Relaxed structures: Cu3NbS3Se

In Cu3NbS3Se, one Se atom in 4 was replaced by P or As. All runs used one cell of 32 atoms, in which the atoms and the lattice relaxed.

Cu3NbS3Se (R3m), relaxed in r2SCAN+D3(BJ)+SOC:
{"group": "R3m", "cell": {"a": 7.8, "c": 9.325}, "sites": [["Cu", "9b", 0.1696, 0.3392, 0.6661], ["Nb", "3a", 0, 0, 0.8288], ["S", "9b", 0.0117, 0.5059, 0.5807], ["Se", "3a", 0, 0, 0.5673]]}

P substituting for Se in Cu3NbS3Se (R3m), 1 in 4, relaxed in r2SCAN:
{"group": "R3m", "cell": {"a": 15.719, "c": 9.443}, "sites": [["Cu", "9b", 0.0813, 0.1625, 0.3414], ["Cu", "9b", 0.1638, 0.0819, 0.9988], ["Cu", "18c", 0.0843, 0.4142, 0.3339], ["Nb", "3a", 0, 0, 0.1688], ["Nb", "9b", 0.0007, 0.5004, 0.1708], ["P", "3a", 0, 0, 0.4176], ["S", "9b", 0.0803, 0.1605, 0.0865], ["S", "9b", 0.1749, 0.0874, 0.7529], ["S", "18c", 0.0068, 0.2523, 0.4209], ["Se", "9b", 0.1668, 0.3336, 0.7622]]}

P substituting for Se in Cu3NbS3Se (R3m), 1 in 4, relaxed in PBEsol:
{"group": "R3m", "cell": {"a": 15.545, "c": 9.312}, "sites": [["Cu", "9b", 0.0819, 0.1638, 0.001], ["Cu", "9b", 0.1633, 0.0816, 0.6592], ["Cu", "18c", 0.0035, 0.2525, 0.3325], ["Nb", "3a", 0, 0, 0.8313], ["Nb", "9b", 0.167, 0.3341, 0.1623], ["P", "3a", 0, 0, 0.579], ["S", "9b", 0.0867, 0.1735, 0.2482], ["S", "9b", 0.1619, 0.0809, 0.9145], ["S", "18c", 0.0872, 0.4151, 0.2469], ["Se", "9b", 0.0003, 0.5001, 0.5678]]}

P substituting for Se in Cu3NbS3Se (R3m), 1 in 4, relaxed in r2SCAN+D3(BJ)+SOC:
{"group": "R3m", "cell": {"a": 15.552, "c": 9.351}, "sites": [["Cu", "9b", 0.0819, 0.1638, 0.0012], ["Cu", "9b", 0.1629, 0.0815, 0.6588], ["Cu", "18c", 0.0034, 0.2524, 0.3328], ["Nb", "3a", 0, 0, 0.831], ["Nb", "9b", 0.167, 0.334, 0.1624], ["P", "3a", 0, 0, 0.5798], ["S", "9b", 0.0865, 0.173, 0.248], ["S", "9b", 0.1623, 0.0812, 0.914], ["S", "18c", 0.087, 0.4152, 0.2467], ["Se", "9b", 0.0002, 0.5001, 0.5684]]}

P substituting for Se in Cu3NbS3Se (R3m), 1 in 4, relaxed in HSE06:
{"group": "R3m", "cell": {"a": 15.932, "c": 9.564}, "sites": [["Cu", "9b", 0.0815, 0.163, 0.3402], ["Cu", "9b", 0.1643, 0.0821, 0.9994], ["Cu", "18c", 0.0841, 0.4143, 0.3344], ["Nb", "3a", 0, 0, 0.1684], ["Nb", "9b", 0.0009, 0.5004, 0.1705], ["P", "3a", 0, 0, 0.4126], ["S", "9b", 0.0787, 0.1575, 0.0881], ["S", "9b", 0.1782, 0.0891, 0.7547], ["S", "18c", 0.0099, 0.2538, 0.4226], ["Se", "9b", 0.1667, 0.3334, 0.7573]]}

As substituting for Se in Cu3NbS3Se (R3m), 1 in 4, relaxed in r2SCAN:
{"group": "R3m", "cell": {"a": 15.76, "c": 9.431}, "sites": [["As", "3a", 0, 0, 0.5689], ["Cu", "9b", 0.0817, 0.1634, 0.0009], ["Cu", "9b", 0.1669, 0.0835, 0.6632], ["Cu", "18c", 0.003, 0.2517, 0.3326], ["Nb", "3a", 0, 0, 0.8298], ["Nb", "9b", 0.0001, 0.5, 0.829], ["S", "9b", 0.0872, 0.1745, 0.2471], ["S", "9b", 0.1597, 0.0799, 0.914], ["S", "18c", 0.0876, 0.4132, 0.2462], ["Se", "9b", 0.0005, 0.5002, 0.5707]]}

As substituting for Se in Cu3NbS3Se (R3m), 1 in 4, relaxed in PBEsol:
{"group": "R3m", "cell": {"a": 15.585, "c": 9.297}, "sites": [["As", "3a", 0, 0, 0.5648], ["Cu", "9b", 0.0816, 0.1633, 0.0007], ["Cu", "9b", 0.1675, 0.0837, 0.6635], ["Cu", "18c", 0.0029, 0.2516, 0.3324], ["Nb", "3a", 0, 0, 0.8297], ["Nb", "9b", 0.0002, 0.5001, 0.8289], ["S", "9b", 0.0865, 0.1729, 0.2485], ["S", "9b", 0.161, 0.0805, 0.9151], ["S", "18c", 0.0869, 0.4139, 0.2474], ["Se", "9b", 0.0006, 0.5003, 0.5674]]}

As substituting for Se in Cu3NbS3Se (R3m), 1 in 4, relaxed in r2SCAN+D3(BJ)+SOC:
{"group": "R3m", "cell": {"a": 15.588, "c": 9.343}, "sites": [["As", "3a", 0, 0, 0.5664], ["Cu", "9b", 0.0817, 0.1635, 0.0009], ["Cu", "9b", 0.1672, 0.0836, 0.6635], ["Cu", "18c", 0.003, 0.2517, 0.3326], ["Nb", "3a", 0, 0, 0.8298], ["Nb", "9b", 0.0001, 0.5, 0.8289], ["S", "9b", 0.0863, 0.1727, 0.2479], ["S", "9b", 0.1616, 0.0808, 0.9148], ["S", "18c", 0.0867, 0.4141, 0.2471], ["Se", "9b", 0.0005, 0.5002, 0.568]]}

As substituting for Se in Cu3NbS3Se (R3m), 1 in 4, relaxed in HSE06:
{"group": "R3m", "cell": {"a": 15.976, "c": 9.55}, "sites": [["As", "3a", 0, 0, 0.4263], ["Cu", "9b", 0.0838, 0.1675, 0.3358], ["Cu", "9b", 0.1639, 0.0819, 0.9996], ["Cu", "18c", 0.0844, 0.4152, 0.3345], ["Nb", "3a", 0, 0, 0.1696], ["Nb", "9b", 0.1667, 0.3334, 0.5039], ["S", "9b", 0.0783, 0.1566, 0.0876], ["S", "9b", 0.1777, 0.0888, 0.7546], ["S", "18c", 0.0108, 0.255, 0.4221], ["Se", "9b", 0.1669, 0.3337, 0.7577]]}
